Computed properties of BaFe2Se4 (P6322)

BaFe2Se4 was modelled from BaFe2O4 (P6322) by replacing O by Se.

How was it computed?
We optimised the atoms and lattice with plane-wave PBEsol in VASP, keeping the symmetry. We then ran LAK (VASP) on the result.

Computing times, on virtual CPUs of a shared server
Method | k-points | One run
PBEsol (VASP) | 5×5×3 | 3.4 min on 8 CPUs
LAK (VASP) | 5×5×3 | 14 min on 8 CPUs
One run is the wall time to compute the 14-atom cell from scratch, at fixed geometry with those k-points, plus any analysis of its bands, orbitals and charges, which differs between methods.

A machine-learned potential finds that this structure, once disturbed, distorts and gains at least 47 meV per atom. Bulk BaFe2Se4 was computed with one antiparallel order, which can lower its symmetry. At its relaxed geometry under PBEsol, the parallel order ends about 415 meV per magnetic atom higher, and no other order was tried.

Where are the atoms?
The crystal is hexagonal (P6322). Its primitive cell in extended XYZ format, in Å:
14
Lattice="6.3021 0 0 -3.151 5.4578 0 0 0 11.544" pbc="T T T"
Se 5.358 1.635 0
Se 1.264 5.458 5.772
Se 0.944 1.635 5.772
Se 2.207 3.823 0
Se 1.888 0 0
Se -2.207 3.823 5.772
Se 3.151 1.819 8.658
Se 0 3.639 2.886
Fe 3.151 1.819 10.935
Fe 0 3.639 5.163
Fe 0 3.639 0.608
Fe 3.151 1.819 6.38
Ba 0 0 2.886
Ba 0 0 8.658

Fe has 4 Se at 2.28 to 2.30 Å.

What does the calculation predict?
Property | Method and value
Band gap (eV) | PBEsol gives 0.38, LAK gives 1.39
Formation energy (eV/atom) | PBEsol gives −0.641
Volume per atom (Å³) | PBEsol gives 28.36

In PBEsol the gap is direct; the valence edge is mainly Se p and Fe d; the conduction edge is mainly Fe d.